Relaxed structures: YOI

Biaxial strain was applied to YOI in the (0001) plane. Positive strain is tensile. The atoms and the rest of the lattice relaxed, so that the only stress is the imposed one.

YOI (R-3m), relaxed in r2SCAN+D3(BJ) (VASP):
{"group": "R-3m", "cell": {"a": 3.904, "c": 32.006}, "sites": [["I", "6c", 0, 0, 0.3886], ["O", "6c", 0, 0, 0.1401], ["Y", "6c", 0, 0, 0.2103]]}

YOI (R-3m), -2.4% biaxial strain in the (0001) plane, relaxed in r2SCAN+D3(BJ) (VASP):
{"group": "R-3m", "cell": {"a": 3.81, "c": 32.397}, "sites": [["I", "6c", 0, 0, 0.3881], ["O", "6c", 0, 0, 0.1401], ["Y", "6c", 0, 0, 0.2106]]}

YOI (R-3m), -2.4% biaxial strain in the (0001) plane, relaxed in rev-vdW-DF2 (VASP):
{"group": "R-3m", "cell": {"a": 3.805, "c": 32.336}, "sites": [["I", "6c", 0, 0, 0.3875], ["O", "6c", 0, 0, 0.1398], ["Y", "6c", 0, 0, 0.2109]]}

YOI (R-3m), -1.2% biaxial strain in the (0001) plane, relaxed in r2SCAN+D3(BJ) (VASP):
{"group": "R-3m", "cell": {"a": 3.857, "c": 32.205}, "sites": [["I", "6c", 0, 0, 0.3884], ["O", "6c", 0, 0, 0.1401], ["Y", "6c", 0, 0, 0.2104]]}

YOI (R-3m), -1.2% biaxial strain in the (0001) plane, relaxed in rev-vdW-DF2 (VASP):
{"group": "R-3m", "cell": {"a": 3.852, "c": 32.136}, "sites": [["I", "6c", 0, 0, 0.3878], ["O", "6c", 0, 0, 0.1398], ["Y", "6c", 0, 0, 0.2107]]}

YOI (R-3m), +1.2% biaxial strain in the (0001) plane, relaxed in r2SCAN+D3(BJ) (VASP):
{"group": "R-3m", "cell": {"a": 3.95, "c": 31.808}, "sites": [["I", "6c", 0, 0, 0.3889], ["O", "6c", 0, 0, 0.1401], ["Y", "6c", 0, 0, 0.2101]]}

YOI (R-3m), +1.2% biaxial strain in the (0001) plane, relaxed in rev-vdW-DF2 (VASP):
{"group": "R-3m", "cell": {"a": 3.946, "c": 31.732}, "sites": [["I", "6c", 0, 0, 0.3883], ["O", "6c", 0, 0, 0.1398], ["Y", "6c", 0, 0, 0.2103]]}

YOI (R-3m), +2.4% biaxial strain in the (0001) plane, relaxed in r2SCAN+D3(BJ) (VASP):
{"group": "R-3m", "cell": {"a": 3.997, "c": 31.612}, "sites": [["I", "6c", 0, 0, 0.3892], ["O", "6c", 0, 0, 0.1401], ["Y", "6c", 0, 0, 0.21]]}

YOI (R-3m), +2.4% biaxial strain in the (0001) plane, relaxed in rev-vdW-DF2 (VASP):
{"group": "R-3m", "cell": {"a": 3.992, "c": 31.528}, "sites": [["I", "6c", 0, 0, 0.3886], ["O", "6c", 0, 0, 0.1398], ["Y", "6c", 0, 0, 0.2102]]}

YOI (R-3m), +2.4% biaxial strain in the (0001) plane, other dimensions held, relaxed in r2SCAN+D3(BJ) (VASP):
{"group": "R-3m", "cell": {"a": 3.997, "c": 32.004}, "sites": [["I", "6c", 0, 0, 0.3903], ["O", "6c", 0, 0, 0.1404], ["Y", "6c", 0, 0, 0.2095]]}

YOI (R-3m), +2.4% biaxial strain in the (0001) plane, other dimensions held, relaxed in rev-vdW-DF2 (VASP):
{"group": "R-3m", "cell": {"a": 3.992, "c": 31.933}, "sites": [["I", "6c", 0, 0, 0.3897], ["O", "6c", 0, 0, 0.1401], ["Y", "6c", 0, 0, 0.2098]]}
